Relaxed structures: RhPdIn2

The Rh and Pd atoms of RhPdIn2 were arranged in different patterns on the sites that they share. All patterns used one cell of 16 atoms with 8 of these sites, and the atoms and the lattice relaxed.

RhPdIn2 (Fm-3m), relaxed in PBEsol (VASP):
{"group": "Fm-3m", "cell": {"a": 6.44}, "sites": [["In", "8c", 0.25, 0.25, 0.25], ["Pd", "4b", 0, 0, 0.5], ["Rh", "4a", 0, 0, 0]]}

RhPdIn2 (Fm-3m), relaxed in rVV10 (our DFT code):
{"group": "Fm-3m", "cell": {"a": 6.586}, "sites": [["In", "8c", 0.25, 0.25, 0.25], ["Pd", "4b", 0, 0, 0.5], ["Rh", "4a", 0, 0, 0]]}

RhPdIn2 (P4/mmm), P4/mmm order with 67% unlike pairs, relaxed in r2SCAN (our DFT code):
{"group": "P4/mmm", "cell": {"a": 6.28, "c": 6.874}, "sites": [["In", "8r", 0.2498, 0.2498, 0.2532], ["Pd", "1b", 0, 0, 0.5], ["Pd", "1c", 0.5, 0.5, 0], ["Pd", "2f", 0, 0.5, 0], ["Rh", "1a", 0, 0, 0], ["Rh", "1d", 0.5, 0.5, 0.5], ["Rh", "2e", 0, 0.5, 0.5]]}

RhPdIn2 (P4/mmm), P4/mmm order with 67% unlike pairs, relaxed in PBEsol (VASP):
{"group": "P4/mmm", "cell": {"a": 6.236, "c": 6.866}, "sites": [["In", "8r", 0.2498, 0.2498, 0.2529], ["Pd", "1b", 0, 0, 0.5], ["Pd", "1c", 0.5, 0.5, 0], ["Pd", "2f", 0, 0.5, 0], ["Rh", "1a", 0, 0, 0], ["Rh", "1d", 0.5, 0.5, 0.5], ["Rh", "2e", 0, 0.5, 0.5]]}

RhPdIn2 (P4/mmm), P4/mmm order with 67% unlike pairs, relaxed in rVV10 (our DFT code):
{"group": "P4/mmm", "cell": {"a": 6.391, "c": 6.991}, "sites": [["In", "8r", 0.2498, 0.2498, 0.253], ["Pd", "1b", 0, 0, 0.5], ["Pd", "1c", 0.5, 0.5, 0], ["Pd", "2f", 0, 0.5, 0], ["Rh", "1a", 0, 0, 0], ["Rh", "1d", 0.5, 0.5, 0.5], ["Rh", "2e", 0, 0.5, 0.5]]}

RhPdIn2 (Pm-3m), relaxed in PBEsol (VASP):
{"group": "Pm-3m", "cell": {"a": 6.44}, "sites": [["In", "8g", 0.2482, 0.2482, 0.2482], ["Pd", "1b", 0.5, 0.5, 0.5], ["Pd", "3c", 0, 0.5, 0.5], ["Rh", "1a", 0, 0, 0], ["Rh", "3d", 0, 0, 0.5]]}

RhPdIn2 (Pm-3m), relaxed in rVV10 (our DFT code):
{"group": "Pm-3m", "cell": {"a": 6.585}, "sites": [["In", "8g", 0.248, 0.248, 0.248], ["Pd", "1b", 0.5, 0.5, 0.5], ["Pd", "3c", 0, 0.5, 0.5], ["Rh", "1a", 0, 0, 0], ["Rh", "3d", 0, 0, 0.5]]}

RhPdIn2 (P4/mmm), P4/mmm order with 33% unlike pairs, relaxed in r2SCAN (our DFT code):
{"group": "P4/mmm", "cell": {"a": 3.14, "c": 6.878}, "sites": [["In", "2h", 0.5, 0.5, 0.2441], ["Pd", "1b", 0, 0, 0.5], ["Rh", "1a", 0, 0, 0]]}

RhPdIn2 (P4/mmm), P4/mmm order with 33% unlike pairs, relaxed in PBEsol (VASP):
{"group": "P4/mmm", "cell": {"a": 3.12, "c": 6.861}, "sites": [["In", "2h", 0.5, 0.5, 0.2446], ["Pd", "1b", 0, 0, 0.5], ["Rh", "1a", 0, 0, 0]]}

RhPdIn2 (P4/mmm), P4/mmm order with 33% unlike pairs, relaxed in rVV10 (our DFT code):
{"group": "P4/mmm", "cell": {"a": 3.193, "c": 7.001}, "sites": [["In", "2h", 0.5, 0.5, 0.2444], ["Pd", "1b", 0, 0, 0.5], ["Rh", "1a", 0, 0, 0]]}
